Relaxed structures: Y2Ni8GaAl

Biaxial strain was applied to Y2Ni8GaAl in the (010) plane. Positive strain is tensile. Indices refer to the conventional cell of the ordered crystal (Cmmm). The atoms and the rest of the lattice relaxed, so that the only stress is the imposed one.

Y2Ni8GaAl (Cmmm), -0.5% biaxial strain in the (010) plane, relaxed in PBEsol:
{"group": "Cmmm", "cell": {"a": 4.906, "b": 8.386, "c": 7.891}, "sites": [["Al", "2d", 0, 0, 0.5], ["Ga", "2a", 0, 0, 0], ["Ni", "4e", 0.25, 0.25, 0], ["Ni", "4f", 0.25, 0.25, 0.5], ["Ni", "8n", 0, 0.1696, 0.2506], ["Y", "4l", 0, 0.5, 0.2481]]}

Y2Ni8GaAl (Cmmm), +0.5% biaxial strain in the (010) plane, relaxed in PBEsol:
{"group": "Cmmm", "cell": {"a": 4.956, "b": 8.319, "c": 7.971}, "sites": [["Al", "2d", 0, 0, 0.5], ["Ga", "2a", 0, 0, 0], ["Ni", "4e", 0.25, 0.25, 0], ["Ni", "4f", 0.25, 0.25, 0.5], ["Ni", "8n", 0, 0.1693, 0.2506], ["Y", "4l", 0, 0.5, 0.2483]]}

Y2Ni8GaAl (Cmmm), +1% biaxial strain in the (010) plane, relaxed in PBEsol:
{"group": "Cmmm", "cell": {"a": 4.98, "b": 8.286, "c": 8.01}, "sites": [["Al", "2d", 0, 0, 0.5], ["Ga", "2a", 0, 0, 0], ["Ni", "4e", 0.25, 0.25, 0], ["Ni", "4f", 0.25, 0.25, 0.5], ["Ni", "8n", 0, 0.1691, 0.2506], ["Y", "4l", 0, 0.5, 0.2484]]}

Y2Ni8GaAl (Cmmm), +1% biaxial strain in the (010) plane, other dimensions held, relaxed in PBEsol:
{"group": "Cmmm", "cell": {"a": 4.98, "b": 8.352, "c": 8.01}, "sites": [["Al", "2d", 0, 0, 0.5], ["Ga", "2a", 0, 0, 0], ["Ni", "4e", 0.25, 0.25, 0], ["Ni", "4f", 0.25, 0.25, 0.5], ["Ni", "8n", 0, 0.1693, 0.2505], ["Y", "4l", 0, 0.5, 0.2483]]}
